Crystal record: HfTiGe2Si2 (C2)

The starting structure is that of TiSi2 (Fddd), with 1/2 of the Ti replaced by Hf and 1/2 of the Si replaced by Ge in one ordered arrangement.

How was it computed?
Structure relaxed by PBE in the program GPAW. Relaxed separately: the machine-learned potential PET-MAD-S 1.6.

Computing times, on virtual CPUs of a shared server
Method | k-points | One run
PBE (GPAW) | 9×9×8 | 94 s on 6 CPUs
PET-MAD-S 1.6 | n/a | under 1 s on 1 CPU
One run is the wall time to compute the 6-atom cell from scratch, at fixed geometry with those k-points, plus any analysis of its bands, orbitals and charges, which differs between methods.

The density of states is a broadened average over interpolated bands, and can be 20% or more from the value at the Fermi level itself.

Where are the atoms?
{"space_group": "C2 (No. 5)", "abc_angstrom": [5.059, 8.645, 5.114], "angles": [90, 119.59, 90], "sites": [["Si", "2a", 0, 0.1618, 0], ["Si", "2b", 0, 0.914, 0.5], ["Ti", "2a", 0, 0.4983, 0], ["Ge", "2a", 0, 0.8403, 0], ["Ge", "2b", 0, 0.587, 0.5], ["Hf", "2b", 0, 0.2486, 0.5]]}

What is known of its stability?
At 0 K, PET-MAD-S 1.6 finds no imaginary vibration in a supercell of 48 atoms.

What does the calculation predict?
Property | PBE | PET-MAD-S 1.6
Formation energy (eV/atom) | −0.443 | −0.422
Volume per atom (Å³) | 16.21 | 15.92
Bulk modulus (GPa) | n/a | 116
Density of states at E_F (states/eV per atom) | 0.35 | n/a

It has no band gap in PBE, and the states at the Fermi level are mainly Ti d and Hf d.